Pb2SbAs3O12 (P312)

This crystal was modelled from PbAs2O6 (P-31m) by replacing 25% of the As by Sb in an ordered pattern. Its cell repeats the parent's along one axis only, so it is a superlattice, whose gap and energy can be far from those of a well-mixed alloy.

Method
We optimised the atoms and lattice with plane-wave PBEsol in GPAW, keeping the symmetry. We then ran the hybrid HSE06 (VASP) on the result. For comparison we relaxed it with the machine-learned potential SevenNet-l3i5.

Computing times, on virtual CPUs of a shared server
Method | k-points | One run
PBEsol (GPAW) | 5×5×2 | 6.9 min on 2 CPUs
r2SCAN (VASP) | 5×5×2 | not given
HSE06 (VASP) | 3×3×1 | not given
SevenNet-l3i5 | n/a | 1 s on 1 CPU
One run is the wall time to compute the 18-atom cell from scratch, at fixed geometry with those k-points, plus any analysis of its bands, orbitals and charges, which differs between methods.

The HSE06 k-mesh misses a band edge, which was reached by a step of 0.38 eV along the PBEsol bands. Spin-orbit coupling is left out of the properties listed below, though the crystal holds Pb.

Structure
data_Pb2SbAs3O12
_symmetry_space_group_name_H-M 'P312'
_symmetry_Int_Tables_number 149
_cell_length_a 5.029
_cell_length_b 5.029
_cell_length_c 10.889
_cell_angle_alpha 90
_cell_angle_beta 90
_cell_angle_gamma 120
loop_
_atom_site_label
_atom_site_fract_x
_atom_site_fract_y
_atom_site_fract_z
O1 0.0185 0.6329 0.0996
O2 0.3887 0.0001 0.4036
Sb1 0.6667 0.3333 0
As1 0.6667 0.3333 0.5
As2 0.3333 0.6667 0
As3 0.3333 0.6667 0.5
Pb1 0 0 0.2533

Stability
At 0 K, SevenNet-l3i5 finds no imaginary vibration in a supercell of 72 atoms.

Properties
Band gap (eV): PBEsol gives 1.94, HSE06 gives 3.26
Formation energy (eV/atom): PBEsol gives −1.342, SevenNet-l3i5 gives −1.299
Volume per atom (Å³): PBEsol gives 13.25, SevenNet-l3i5 gives 13.77
Bulk modulus (GPa): SevenNet-l3i5 gives 103

In PBEsol the gap is indirect; the valence edge is mainly O p and Pb s; the conduction edge is mainly As s, O p and O s.